Relaxed structures: Ga5AsSb4

Biaxial strain was applied to Ga5AsSb4 in the (110) plane. Positive strain is tensile. Indices refer to the conventional cell of the ordered crystal (I-4m2). On the cubic axes of the simpler crystal in which As and Sb aren't told apart, (110) is of the type {100}. The atoms and the rest of the lattice relaxed, so that the only stress is the imposed one.

Ga5AsSb4 (I-4m2), -1% biaxial strain in the (110) plane, relaxed in PBE (VASP):
{"group": "F222", "cell": {"a": 6.076, "b": 6.191, "c": 30.191}, "sites": [["As", "4d", 0.25, 0.25, 0.75], ["Ga", "4a", 0, 0, 0], ["Ga", "8g", 0, 0, 0.2053], ["Ga", "8g", 0, 0, 0.3973], ["Sb", "8h", 0.25, 0.25, 0.154], ["Sb", "8h", 0.25, 0.25, 0.5514]]}

Ga5AsSb4 (I-4m2), +1% biaxial strain in the (110) plane, relaxed in PBE (VASP):
{"group": "F222", "cell": {"a": 6.085, "b": 6.199, "c": 30.801}, "sites": [["As", "4c", 0.25, 0.25, 0.25], ["Ga", "4a", 0, 0, 0], ["Ga", "8g", 0, 0, 0.2052], ["Ga", "8g", 0, 0, 0.3973], ["Sb", "8h", 0.25, 0.25, 0.0513], ["Sb", "8h", 0.25, 0.25, 0.6539]]}

Ga5AsSb4 (I-4m2), +2% biaxial strain in the (110) plane, relaxed in PBE (VASP):
{"group": "F222", "cell": {"a": 6.033, "b": 6.26, "c": 31.106}, "sites": [["As", "4c", 0.25, 0.25, 0.25], ["Ga", "4a", 0, 0, 0], ["Ga", "8g", 0, 0, 0.2051], ["Ga", "8g", 0, 0, 0.3973], ["Sb", "8h", 0.25, 0.25, 0.0513], ["Sb", "8h", 0.25, 0.25, 0.6538]]}

Ga5AsSb4 (I-4m2), +2% biaxial strain in the (110) plane, other dimensions held, relaxed in PBE (VASP):
{"group": "F222", "cell": {"a": 6.137, "b": 6.26, "c": 31.106}, "sites": [["As", "4c", 0.25, 0.25, 0.25], ["Ga", "4a", 0, 0, 0], ["Ga", "8g", 0, 0, 0.2051], ["Ga", "8g", 0, 0, 0.3973], ["Sb", "8h", 0.25, 0.25, 0.0513], ["Sb", "8h", 0.25, 0.25, 0.6538]]}
